CdB4Sn (Pmmm)

This crystal was built from CdB4Si (Pmmm; itself made from AlB2 by substitution) by replacing Si by Sn.

VASP relaxed the cell in r2SCAN, with PBE PAW potentials (B, Cd, Sn_d), a 520 eV cutoff, Gaussian smearing of 0.1 eV. A copy was also relaxed with PBEsol (VASP) and the machine-learned potential PET-MAD-S 1.6.

Computing times, on virtual CPUs of a shared Intel Xeon server
Method | k-points | One run
r2SCAN (VASP) | 11×9×7 | not given
r2SCAN (GPAW) | 11×9×7 | 2 min on 4 CPUs
PBEsol (VASP) | 11×9×7 | not given
r2SCAN+rVV10 (VASP) | 11×9×7 | not given
PET-MAD-S 1.6 | n/a | under 1 s on 1 CPU
One run is the wall time to compute the 6-atom cell from scratch, at fixed geometry with those k-points, plus any analysis of its bands, orbitals and charges, which differs between methods.

The density of states is a broadened average over interpolated bands, and can be 20% or more from the value at the Fermi level itself.

The crystal is orthorhombic (Pmmm). Its primitive cell in extended XYZ format, in Å:
6
Lattice="3.1364 0 0 0 4.1011 0 0 0 5.4688" pbc="T T T"
B 1.568 2.051 4.574
B 0 2.051 3.649
B 0 2.051 1.82
B 1.568 2.051 0.895
Sn 1.568 0 2.734
Cd 0 0 0

Formation energy (eV/atom): r2SCAN gives 0.595, PBEsol gives 0.533, PET-MAD-S 1.6 gives 0.540
Volume per atom (Å³): r2SCAN gives 11.72, PBEsol gives 11.40, PET-MAD-S 1.6 gives 11.87
Density of states at E_F (states/eV per atom): r2SCAN gives 0.26, PBEsol gives 0.25

It has no band gap in r2SCAN.

At 0 K, PET-MAD-S 1.6 finds it unstable, with imaginary vibration at the zone centre (down to 81i cm⁻¹). In r2SCAN it is unstable against its elements.